YPt2Ni (P4/mmm)

The starting structure is a calculated one from the Alexandria database (agm002348174).

VASP relaxed the cell in r2SCAN, with PBE PAW potentials (Ni, Y_sv, Pt), a 500 eV cutoff, Gaussian smearing of 0.1 eV. A copy was also relaxed with PBEsol (VASP) and the machine-learned potential PET-OMat-S.

Computing times, on virtual CPUs of a shared Intel Xeon server
Method | k-points | One run
r2SCAN (VASP) | 9×9×9 | not given
r2SCAN (GPAW) | 9×9×9 | 2.1 min on 8 CPUs
PBEsol (VASP) | 9×9×9 | not given
r2SCAN+SOC (VASP) | 9×9×9 | not given
MS2 (VASP) | 9×9×9 | not given
PET-OMat-S | n/a | under 1 s on 1 CPU
PBEsol+DMFT (w2dynamics) | 14×14×14 | not given
One run is the wall time to compute the 4-atom cell from scratch, at fixed geometry with those k-points, plus any analysis of its bands, orbitals and charges, which differs between methods. DMFT's k-points and times are for primitive cells, which can have fewer atoms, and one run covers its bands and all the iterations of its loop.

r2SCAN tends to overstate a metal's moments. The density of states is a broadened average over interpolated bands, and can be 20% or more from the value at the Fermi level itself. Bulk YPt2Ni was computed with parallel spins. At its relaxed geometry under PBEsol, the lower of two antiparallel starts ends within 15 meV per magnetic atom, so the true order is left open. That test may not hold for r2SCAN, which finds much larger moments.

Tetragonal, P4/mmm (No. 123), with a = 4.037 Å, c = 4.003 Å
Ni 1c (1/2, 1/2, 0)
Y 1a (0, 0, 0)
Pt 2e (0, 1/2, 1/2)

At 0 K, PET-OMat-S finds no imaginary vibration in a supercell of 32 atoms.

Property | Method and value
Formation energy (eV/atom) | r2SCAN gives −0.832, PBEsol gives −0.780, PET-OMat-S gives −0.791
Spin moment per atom (μB) | r2SCAN gives 0.12, PBEsol gives 0.08
Volume per atom (Å³) | r2SCAN gives 16.31, PBEsol gives 15.84, PET-OMat-S gives 16.55
Bulk modulus (GPa) | r2SCAN gives 167, PBEsol gives 177, PET-OMat-S gives 151
Density of states at E_F (states/eV per atom) | r2SCAN gives 0.62, PBEsol gives 0.79
Shear modulus (GPa) | r2SCAN gives 73, PBEsol gives 80, PET-OMat-S gives 65

It has no band gap in r2SCAN, and the states at the Fermi level are mainly Ni d and Pt d. The hybrid HSE06 in the program VASP has no result, as it failed a test of convergence. Dynamical mean-field theory (PBEsol+DMFT in w2dynamics; U = 8.5 eV and J = 0.93 eV on Ni d) describes the paramagnet at 600 K. Such results depend on U and J. The paramagnet is a Fermi liquid. It has a mass enhancement of 1.8 and no large unscreened d moment.